Computed properties of MoSbAs (C2/m)

This crystal was modelled from MoPAs (C2/m; itself made from WP2 by substitution) by replacing P by Sb.

The DFT code relaxed the cell in r2SCAN, with the DFT code's soft PAW datasets, plane waves to 500 eV, Gaussian smearing of 0.1 eV. A copy was also relaxed with the hybrid HSE06 and PBEsol.

Computing times, on virtual CPUs of a shared AMD EPYC server
Method | k-points | One run
r2SCAN | 13×13×6 | 2.5 min on 1 CPU
PBEsol | 13×13×6 | 1.8 min on 1 CPU
HSE06 | 11×11×5 | 70 s on 8 CPUs
PBEsol+DMFT (w2dynamics) | 10×10×10 | not given
One run is the wall time to compute the 6-atom cell from scratch, at fixed geometry with those k-points, plus any analysis of its bands, orbitals and charges, which differs between methods. DMFT's k-points and times are for primitive cells, which can have fewer atoms, and one run covers its bands and all the iterations of its loop.

A machine-learned potential finds that this structure, once disturbed, distorts and gains at least 53 meV per atom. HSE06 tends to make a metal's bands too wide and its moments too large, so a GGA is often nearer to measurement. The density of states is a broadened average over interpolated bands, and can be 20% or more from the value at the Fermi level itself.

The crystal is monoclinic (C2/m). Its primitive cell in JSON:
{"lattice_angstrom": [[4.8928, -1.7191, 0.1599], [4.8928, 1.7191, 0.1599], [-4.0055, 0.0, 6.881]], "species": ["Sb", "Sb", "As", "As", "Mo", "Mo"], "fractional": [[0.1535, 0.1535, 0.0477], [0.8465, 0.8465, 0.9523], [0.4045, 0.4045, 0.5979], [0.5955, 0.5955, 0.4021], [0.863, 0.863, 0.3172], [0.137, 0.137, 0.6828]]}

At 0 K, r2SCAN finds no imaginary vibration at the zone centre.

Property | r2SCAN | HSE06 | PBEsol
Formation energy (eV/atom) | −0.022 | −0.051 | −0.066
Volume per atom (Å³) | 19.66 | 19.09 | 19.07
Bulk modulus (GPa) | n/a | n/a | 120
Density of states at E_F (states/eV per atom) | 0.41 | 0.28 | 0.42
Shear modulus (GPa) | n/a | n/a | 65
Debye temperature from elasticity (K) | n/a | n/a | 343

It has no band gap in r2SCAN, and the states at the Fermi level are mainly Mo d. It has none in HSE06 either. Dynamical mean-field theory (PBEsol+DMFT in w2dynamics; U = 3.7 eV and J = 0.53 eV on Mo d; a static U of 2 eV on As p and 2 eV on Sb p) describes the paramagnet at 600 K. Such results depend on U and J, and some true Mott insulators stay metals. The paramagnet is a Fermi liquid. It has a mass enhancement of 1.1 and no large unscreened d moment.